Co2Ge2Si (P-3m1)

Co2Ge2Si was built from Co2Al2Si (P-3m1) by replacing Al by Ge.

r2SCAN: meta-GGA DFT (our DFT code), gave the structure
HSE06: hybrid DFT (our DFT code), relaxed for itself

Computing times, on virtual CPUs of a shared AMD EPYC server
Method | k-points | One run
r2SCAN (our DFT code) | 11×11×7 | 29 s on 1 CPU
r2SCAN-L (VASP) | 11×11×7 | not given
MS2 (VASP) | 11×11×7 | not given
HSE06 (our DFT code) | 9×9×6 | 26 s on 4 CPUs
HISS (our DFT code) | 9×9×6 | 31 s on 4 CPUs
PBEsol+DMFT (w2dynamics) | 14×14×10 | not given
One run is the wall time to compute the 5-atom cell from scratch, at fixed geometry with those k-points, plus any analysis of its bands, orbitals and charges, which differs between methods. DMFT's k-points and times are for primitive cells, which can have fewer atoms, and one run covers its bands and all the iterations of its loop.

The properties listed below are for a state with no moment on Co. The plasma energy is the unscreened one, from the bands' slopes on the Fermi surface, which was sampled on a fine grid of its own, and not on the k-mesh. It is not the plasmon's energy, which is shifted by transitions between bands. Among metals that have been measured, Drude fits to optical data mostly come within 10% of such values for simple and noble metals. They are up to about 40% lower for transition metals and their compounds, and lower still for strongly correlated ones. The mean over directions is a root mean square. The resistivity is only the part that phonons cause in a perfect, ordered crystal, by the Boltzmann equation with harmonic phonons and no thermal expansion. In tests, half of 74 compounds measured 1.1 to 2 times r2SCAN's value, or 1.2 to 2.1 times PBEsol's, in part from their defects. A quarter measured more, carbides often several times as much, and a few about a third less than was computed. The mean over directions is the inverse of the mean conductivity, and is near a polycrystal's value. HSE06 tends to make a metal's bands too wide and its moments too large, so a GGA is often nearer to measurement.

Trigonal, P-3m1 (No. 164), with a = 3.922 Å, c = 4.818 Å
Ge 2d (2/3, 1/3, 0.351)
Si 1a (0, 0, 0)
Co 2d (1/3, 2/3, 0.150)

Property | Method and value
Formation energy (eV/atom) | r2SCAN gives −0.074, HSE06 gives 0.020
Volume per atom (Å³) | r2SCAN gives 12.84, HSE06 gives 12.62
Resistivity from phonons at 300 K (mean over directions), in μΩ cm | r2SCAN gives 46.1
Drude plasma energy (mean over directions), in eV | r2SCAN gives 3.23

It has no band gap in r2SCAN, and the states at the Fermi level are mainly Co d. It has none in HSE06 or HISS either. PBEsol in our DFT code disagrees on the formation energy, giving −0.302 eV/atom. WC in the program GPAW disagrees on the formation energy, giving −0.282 eV/atom. Dynamical mean-field theory (PBEsol+DMFT in w2dynamics; U = 7.3 eV and J = 0.88 eV on Co d) describes the paramagnet at 600 K. Such results depend on U and J. The paramagnet is a Fermi liquid. It has a mass enhancement of 1.2 and no large unscreened d moment.

At 0 K, r2SCAN finds no imaginary vibration in a supercell of 240 atoms.